Relaxed structures: CaFeSi2O6

Biaxial strain was applied to CaFeSi2O6 in the (100) plane. Positive strain is tensile. The atoms and the rest of the lattice relaxed, so that the only stress is the imposed one.

CaFeSi2O6 (C2/c), -2% biaxial strain in the (100) plane, spin-polarized, relaxed in PBEsol (Quantum ESPRESSO):
{"group": "C2/c", "cell": {"a": 10.042, "b": 8.658, "c": 5.076, "beta": 102.85}, "sites": [["Ca", "4e", 0, 0.3083, 0.75], ["Fe", "4e", 0, 0.0781, 0.25], ["O", "8f", 0.123, 0.0981, 0.6542], ["O", "8f", 0.1343, 0.2434, 0.1672], ["O", "8f", 0.1491, 0.4729, 0.5205], ["Si", "8f", 0.2124, 0.4002, 0.269]]}

CaFeSi2O6 (C2/c), -1% biaxial strain in the (100) plane, spin-polarized, relaxed in PBEsol (Quantum ESPRESSO):
{"group": "C2/c", "cell": {"a": 9.986, "b": 8.746, "c": 5.127, "beta": 103.31}, "sites": [["Ca", "4e", 0, 0.3059, 0.75], ["Fe", "4e", 0, 0.0791, 0.25], ["O", "8f", 0.1226, 0.0968, 0.6541], ["O", "8f", 0.134, 0.245, 0.1691], ["O", "8f", 0.1485, 0.4747, 0.517], ["Si", "8f", 0.2115, 0.4015, 0.2684]]}

CaFeSi2O6 (C2/c), +1% biaxial strain in the (100) plane, spin-polarized, relaxed in PBEsol (Quantum ESPRESSO):
{"group": "C2/c", "cell": {"a": 9.887, "b": 8.923, "c": 5.231, "beta": 104.41}, "sites": [["Ca", "4e", 0, 0.3006, 0.75], ["Fe", "4e", 0, 0.0813, 0.25], ["O", "8f", 0.1215, 0.094, 0.6541], ["O", "8f", 0.1337, 0.248, 0.1727], ["O", "8f", 0.1475, 0.4796, 0.5066], ["Si", "8f", 0.2099, 0.4042, 0.2654]]}

CaFeSi2O6 (C2/c), +2% biaxial strain in the (100) plane, spin-polarized, relaxed in PBEsol (Quantum ESPRESSO):
{"group": "C2/c", "cell": {"a": 9.845, "b": 9.012, "c": 5.283, "beta": 105.08}, "sites": [["Ca", "4e", 0, 0.2974, 0.75], ["Fe", "4e", 0, 0.0826, 0.25], ["O", "8f", 0.1209, 0.0924, 0.6543], ["O", "8f", 0.1337, 0.2494, 0.1746], ["O", "8f", 0.147, 0.4831, 0.499], ["Si", "8f", 0.209, 0.4056, 0.2628]]}

CaFeSi2O6 (C2/c), +2% biaxial strain in the (100) plane, other dimensions held, spin-polarized, relaxed in PBEsol (Quantum ESPRESSO):
{"group": "C2/c", "cell": {"a": 9.946, "b": 9.012, "c": 5.283, "beta": 104.09}, "sites": [["Ca", "4e", 0, 0.2984, 0.75], ["Fe", "4e", 0, 0.0828, 0.25], ["O", "8f", 0.1219, 0.093, 0.6553], ["O", "8f", 0.1329, 0.2506, 0.1735], ["O", "8f", 0.149, 0.4815, 0.5036], ["Si", "8f", 0.21, 0.4052, 0.2632]]}
